Relaxed structures: LaRu2As2

Films of LaRu2As2 with (100) faces were cut to different thicknesses. Each has the bulk's composition, and bare surfaces. Indices refer to the conventional cell of the ordered crystal (I4/mmm). The in-plane lattice was held at the bulk's, and all atoms relaxed.

The (100) surface of LaRu2As2 (I4/mmm), 4.2 Å film, relaxed in PBEsol:
10
Lattice="4.1707 0 0 0 10.512 0 0 0 15.0876" pbc="T T F"
As 2.085 3.329 6.091
As 2.085 7.183 6.091
La 0 0 6.578
Ru 0 3.599 7.253
Ru 0 6.913 7.253
Ru 2.085 1.657 7.835
Ru 2.085 8.855 7.835
La 2.085 5.256 8.51
As 0 1.927 8.997
As 0 8.585 8.997

The (100) surface of LaRu2As2 (I4/mmm), 4.2 Å film, relaxed in r2SCAN:
10
Lattice="4.1741 0 0 0 10.9566 0 0 0 15.0876" pbc="T T F"
As 2.087 3.384 6.068
As 2.087 7.572 6.068
La 0 0 6.699
Ru 0 3.694 7.222
Ru 0 7.262 7.222
Ru 2.087 1.784 7.866
Ru 2.087 9.173 7.866
La 2.087 5.478 8.389
As 0 2.094 9.02
As 0 8.863 9.02

The (100) surface of LaRu2As2 (I4/mmm), 6.3 Å film, relaxed in PBEsol:
15
Lattice="4.1707 0 0 0 10.512 0 0 0 17.1752" pbc="T T F"
As 2.085 1.584 6.388
As 2.085 8.928 6.388
La 2.085 5.256 6.51
Ru 0 2.638 6.633
Ru 0 7.874 6.633
La 0 0 8.588
Ru 2.085 2.703 8.588
As 0 3.904 8.588
As 0 6.608 8.588
Ru 2.085 7.809 8.588
Ru 0 2.638 10.542
Ru 0 7.874 10.542
La 2.085 5.256 10.665
As 2.085 1.584 10.787
As 2.085 8.928 10.787

The (100) surface of LaRu2As2 (I4/mmm), 6.3 Å film, relaxed in r2SCAN:
15
Lattice="4.1741 0 0 0 10.9566 0 0 0 17.1752" pbc="T T F"
As 2.087 1.804 6.396
La 2.087 5.478 6.442
As 2.087 9.153 6.396
Ru 0 2.887 6.618
Ru 0 8.069 6.618
La 0 0 8.588
Ru 2.087 2.907 8.588
As 0 4.117 8.588
As 0 6.84 8.588
Ru 2.087 8.05 8.588
Ru 0 2.887 10.557
Ru 0 8.069 10.557
La 2.087 5.478 10.733
As 2.087 1.804 10.779
As 2.087 9.153 10.779

The (100) surface of LaRu2As2 (I4/mmm), 8.4 Å film, relaxed in PBEsol:
20
Lattice="4.1707 0 0 0 10.512 0 0 0 19.2629" pbc="T T F"
As 2.085 1.945 6.296
La 2.085 5.256 6.331
As 2.085 8.567 6.296
Ru 0 3.054 6.694
Ru 0 7.458 6.694
La 0 0 7.884
Ru 2.085 2.805 8.604
Ru 2.085 7.707 8.604
As 0 3.972 8.854
As 0 6.54 8.854
As 2.085 1.284 10.409
As 2.085 9.228 10.409
Ru 0 2.451 10.658
Ru 0 8.061 10.658
La 2.085 5.256 11.379
Ru 2.085 2.202 12.569
Ru 2.085 8.31 12.569
La 0 0 12.932
As 0 3.311 12.967
As 0 7.201 12.967

The (100) surface of LaRu2As2 (I4/mmm), 8.4 Å film, relaxed in r2SCAN:
20
Lattice="4.1741 0 0 0 10.9566 0 0 0 19.2629" pbc="T T F"
As 2.087 2.09 6.322
As 2.087 8.867 6.322
La 2.087 5.478 6.36
Ru 0 3.214 6.717
Ru 0 7.742 6.717
La 0 0 7.799
Ru 2.087 2.953 8.626
Ru 2.087 8.004 8.626
As 0 4.13 8.887
As 0 6.827 8.887
As 2.087 1.348 10.375
As 2.087 9.608 10.375
Ru 0 2.525 10.637
Ru 0 8.431 10.637
La 2.087 5.478 11.464
Ru 2.087 2.264 12.546
Ru 2.087 8.692 12.546
La 0 0 12.902
As 0 3.388 12.941
As 0 7.568 12.941
